Relaxed structures: MgZr2N3

In MgZr2N3, one Mg atom in 8 was replaced by Co, Cu or Sn. All runs used one cell of 48 atoms, in which the atoms and the lattice relaxed.

Co substituting for Mg in MgZr2N3 (Pnma), 1 in 8, spin-polarized, relaxed in r2SCAN:
48
Lattice="-6.3975 4.5286 -0.0057 6.3975 4.5286 0.0057 -0.0085 -4.5286 -9.5664" pbc="T T T"
Zr -4.019 -1.128 -8.795
Mg -0.777 -1.129 -8.78
Zr 2.378 -1.136 -8.79
N -4.017 1.132 -8.769
N 2.382 1.132 -8.761
Mg -0.777 3.394 -8.78
N -0.846 -3.396 -8.731
N -0.846 1.132 -8.736
N -2.435 -1.13 -7.161
N 0.764 -1.131 -7.177
Zr -5.621 1.132 -7.222
Zr 0.785 1.132 -7.217
N -2.435 3.394 -7.161
N 0.764 3.396 -7.177
Zr -2.422 1.132 -7.102
Zr 3.985 1.132 -7.137
N -4.074 1.132 -5.641
N -0.768 1.132 -5.611
N 2.355 1.132 -5.614
Mg -3.988 3.402 -5.571
Mg 2.41 3.391 -5.565
N -0.801 5.661 -5.593
Zr -0.859 -1.115 -5.545
Zr -0.859 3.379 -5.545
Co -2.407 1.132 -4.071
N 0.801 -1.131 -3.987
Zr 0.81 1.132 -3.972
Mg 3.967 1.132 -3.995
N 4.022 3.34 -3.964
N 0.801 3.395 -3.987
N -2.376 3.453 -3.97
Zr 0.854 5.661 -3.987
Zr -3.973 3.371 -2.451
N -0.733 1.132 -2.356
N 2.421 1.132 -2.391
Zr 2.425 3.422 -2.445
N -0.768 5.661 -2.392
N 2.391 5.661 -2.36
Zr -0.791 3.386 -2.347
Zr 5.607 3.407 -2.341
Mg 0.787 1.132 -0.778
N -2.386 3.395 -0.799
N 0.83 3.398 -0.817
N 4.011 3.398 -0.793
Zr -2.381 5.661 -0.799
Mg 0.761 5.661 -0.777
Zr 4.015 5.661 -0.818
N 0.83 7.924 -0.817

Co substituting for Mg in MgZr2N3 (Pnma), 1 in 8, spin-polarized, relaxed in PBEsol:
48
Lattice="-6.3595 4.4999 -0.0041 6.3595 4.4999 0.0041 -0.0062 -4.4999 -9.5129" pbc="T T T"
N -0.833 -3.375 -8.683
Zr -3.991 -1.121 -8.74
Mg -0.771 -1.123 -8.733
Zr 2.368 -1.129 -8.736
N -3.987 1.125 -8.718
N -0.839 1.125 -8.687
N 2.369 1.125 -8.712
Mg -0.771 3.373 -8.733
Zr -5.582 1.125 -7.172
Zr 0.783 1.125 -7.167
N -2.413 -1.123 -7.123
N 0.767 -1.125 -7.131
Zr -2.403 1.125 -7.067
Zr 3.964 1.125 -7.103
N -2.413 3.373 -7.123
N 0.767 3.375 -7.131
N -4.034 1.125 -5.593
N -0.768 1.125 -5.568
N 2.346 1.125 -5.579
N -0.794 5.625 -5.557
Zr -0.847 -1.109 -5.518
Mg -3.96 3.378 -5.534
Zr -0.847 3.359 -5.518
Mg 2.4 3.372 -5.53
Co -2.366 1.125 -4.085
N 0.793 -1.122 -3.964
Mg 3.942 1.125 -3.978
N 0.793 3.372 -3.964
Zr 0.844 5.625 -3.962
Zr 0.802 1.125 -3.95
N 3.994 3.341 -3.944
N -2.365 3.409 -3.948
N -0.746 1.125 -2.354
N 2.402 1.125 -2.378
Zr -3.953 3.348 -2.427
Zr 2.406 3.402 -2.423
N -0.771 5.625 -2.385
N 2.384 5.625 -2.356
Zr -0.791 3.364 -2.342
Zr 5.569 3.386 -2.338
Mg 0.78 1.125 -0.771
N -2.376 3.373 -0.793
N 0.824 3.376 -0.814
N 3.984 3.377 -0.789
Zr -2.37 5.625 -0.795
Mg 0.752 5.625 -0.767
Zr 3.988 5.625 -0.812
N 0.824 7.874 -0.814

Cu substituting for Mg in MgZr2N3 (Pnma), 1 in 8, relaxed in r2SCAN:
48
Lattice="-6.4159 4.5293 -0.0041 6.4159 4.5293 0.0041 -0.0062 -4.5293 -9.5776" pbc="T T T"
Zr -4.022 -1.135 -8.805
Mg -0.765 -1.13 -8.79
Zr 2.394 -1.129 -8.801
N -4.012 1.132 -8.78
N -0.84 1.132 -8.75
N 2.416 1.132 -8.773
Mg -0.765 3.394 -8.79
N -0.841 -3.397 -8.735
N -2.433 -1.13 -7.169
N 0.777 -1.132 -7.192
Zr -5.631 1.132 -7.223
Zr 0.807 1.132 -7.232
N -2.433 3.395 -7.169
N 0.777 3.397 -7.192
Zr -2.413 1.132 -7.119
Zr 4.008 1.132 -7.14
N -4.099 1.132 -5.684
N -0.726 1.132 -5.649
N 2.375 1.132 -5.626
Mg -3.994 3.41 -5.582
Mg 2.421 3.384 -5.578
N -0.798 5.662 -5.601
Zr -0.852 -1.098 -5.547
Zr -0.852 3.362 -5.547
Cu -2.864 1.132 -4.069
N 0.81 -1.138 -3.992
Zr 0.811 1.132 -3.979
Mg 3.984 1.132 -4.001
N 4.056 3.328 -3.963
N 0.81 3.403 -3.992
N -2.36 3.466 -3.967
Zr 0.808 5.662 -3.979
Zr -3.978 3.384 -2.453
N 2.447 1.132 -2.393
Zr -0.784 3.357 -2.355
Zr 2.438 3.409 -2.449
Zr 5.632 3.437 -2.351
N -0.766 5.662 -2.384
N -0.683 1.132 -2.32
N 2.386 5.662 -2.333
Mg 0.811 1.132 -0.77
N -2.389 3.401 -0.802
N 0.85 3.401 -0.814
N 4.027 3.393 -0.798
Zr -2.365 5.662 -0.808
Mg 0.773 5.662 -0.785
Zr 4.049 5.662 -0.816
N 0.85 7.923 -0.814

Cu substituting for Mg in MgZr2N3 (Pnma), 1 in 8, relaxed in PBEsol:
48
Lattice="-6.3817 4.5016 -0.0034 6.3817 4.5016 0.0034 -0.005 -4.5016 -9.5237" pbc="T T T"
Zr -3.997 -1.127 -8.751
N -0.833 -3.376 -8.688
Mg -0.761 -1.123 -8.744
Zr 2.385 -1.124 -8.747
N -3.984 1.125 -8.728
N -0.835 1.125 -8.7
N 2.409 1.125 -8.726
Mg -0.761 3.374 -8.744
Zr -5.598 1.125 -7.177
Zr 0.806 1.125 -7.187
N -2.413 -1.123 -7.132
N 0.779 -1.125 -7.148
Zr -2.397 1.125 -7.083
Zr 3.988 1.125 -7.107
N -2.413 3.374 -7.132
N 0.779 3.376 -7.148
N -4.072 1.125 -5.646
N -0.72 1.125 -5.611
N 2.364 1.125 -5.593
N -0.792 5.627 -5.567
Zr -0.838 -1.093 -5.522
Zr -0.838 3.344 -5.522
Mg -3.968 3.387 -5.545
Mg 2.414 3.366 -5.542
N 0.803 -1.13 -3.97
Cu -2.858 1.125 -4.034
Zr 0.806 1.125 -3.958
Mg 3.963 1.125 -3.981
N 0.803 3.381 -3.97
Zr 0.799 5.627 -3.958
N 4.035 3.319 -3.94
N -2.346 3.433 -3.943
N 2.429 1.125 -2.378
Zr -3.959 3.363 -2.432
Zr 2.423 3.39 -2.429
N -0.769 5.627 -2.375
N -0.689 1.125 -2.315
Zr -0.783 3.34 -2.35
Zr 5.599 3.413 -2.346
N 2.372 5.627 -2.321
Mg 0.805 1.125 -0.765
N -2.38 3.379 -0.799
N 0.846 3.38 -0.813
N 4.002 3.374 -0.796
Zr -2.358 5.627 -0.803
Mg 0.767 5.627 -0.777
Zr 4.025 5.627 -0.812
N 0.846 7.874 -0.813

Sn substituting for Mg in MgZr2N3 (Pnma), 1 in 8, relaxed in r2SCAN:
48
Lattice="-6.4139 4.5321 0.0098 6.4139 4.5321 -0.0098 0.0147 -4.5321 -9.6222" pbc="T T T"
N 2.396 1.133 -8.851
N -0.788 -3.399 -8.806
Zr -4 -1.138 -8.791
Mg -0.757 -1.13 -8.848
Zr 2.413 -1.129 -8.801
N -4 1.133 -8.832
N -0.802 1.133 -8.799
Mg -0.757 3.396 -8.848
Zr -5.621 1.133 -7.25
Zr 0.825 1.133 -7.257
N -2.4 -1.125 -7.215
N 0.814 -1.136 -7.219
Zr -2.374 1.133 -7.241
Zr 4.017 1.133 -7.192
N -2.4 3.391 -7.215
N 0.814 3.402 -7.219
Zr -0.769 -1.161 -5.661
Zr -0.769 3.427 -5.661
N -3.987 1.133 -5.601
N -0.816 1.133 -5.591
N 2.403 1.133 -5.622
Mg -3.979 3.414 -5.598
Mg 2.434 3.384 -5.608
N -0.82 5.665 -5.577
Mg 3.976 1.133 -4.062
N 0.817 -1.134 -4.022
Sn -2.454 1.133 -4.032
Zr 0.858 1.133 -4.019
N -2.39 3.341 -3.99
N 0.817 3.4 -4.022
N 4.023 3.457 -3.999
Zr 0.759 5.665 -3.998
N -0.82 1.133 -2.433
N 2.429 1.133 -2.423
Zr -4.035 3.437 -2.394
Zr -0.781 3.425 -2.353
Zr 2.379 3.361 -2.404
Zr 5.633 3.373 -2.362
N -0.804 5.665 -2.409
N 2.43 5.665 -2.411
N -2.393 3.394 -0.776
N 0.818 3.396 -0.837
N 4.021 3.404 -0.786
Zr -2.393 5.665 -0.808
Zr 4.03 5.665 -0.751
N 0.818 7.935 -0.837
Mg 0.772 1.133 -0.75
Mg 0.765 5.665 -0.749

Sn substituting for Mg in MgZr2N3 (Pnma), 1 in 8, relaxed in PBEsol:
48
Lattice="-6.3781 4.5076 0.0091 6.3781 4.5076 -0.0091 0.0137 -4.5076 -9.5697" pbc="T T T"
N -0.787 -3.381 -8.754
Mg -0.753 -1.125 -8.798
Zr 2.402 -1.124 -8.757
N -3.977 1.127 -8.782
N -0.8 1.127 -8.751
N 2.386 1.127 -8.796
Mg -0.753 3.379 -8.798
Zr -3.976 -1.129 -8.748
N -2.384 -1.121 -7.178
N 0.812 -1.129 -7.178
Zr -5.587 1.127 -7.207
Zr -2.361 1.127 -7.203
Zr 0.82 1.127 -7.216
Zr 3.994 1.127 -7.157
N -2.384 3.374 -7.178
N 0.812 3.383 -7.178
Zr -0.765 -1.153 -5.626
N -3.974 1.127 -5.579
N -0.801 1.127 -5.568
N 2.387 1.127 -5.596
Mg -3.959 3.399 -5.571
Zr -0.765 3.407 -5.626
Mg 2.419 3.363 -5.58
N -0.812 5.634 -5.554
N 0.811 -1.128 -3.998
Sn -2.443 1.127 -4.01
Zr 0.847 1.127 -3.997
Mg 3.954 1.127 -4.036
N -2.376 3.332 -3.969
N 0.811 3.381 -3.998
N 4.002 3.429 -3.978
Zr 0.754 5.634 -3.976
N -0.813 1.127 -2.415
N 2.41 1.127 -2.406
Zr 2.366 3.347 -2.388
Zr -4.012 3.415 -2.379
Zr 5.601 3.356 -2.352
N -0.803 5.634 -2.398
N 2.406 5.634 -2.386
Zr -0.777 3.405 -2.343
N -2.381 3.377 -0.774
N 0.815 3.378 -0.83
N 3.997 3.384 -0.783
Zr -2.383 5.634 -0.801
N 0.815 7.891 -0.83
Mg 0.769 1.127 -0.75
Mg 0.761 5.634 -0.748
Zr 4.004 5.634 -0.749
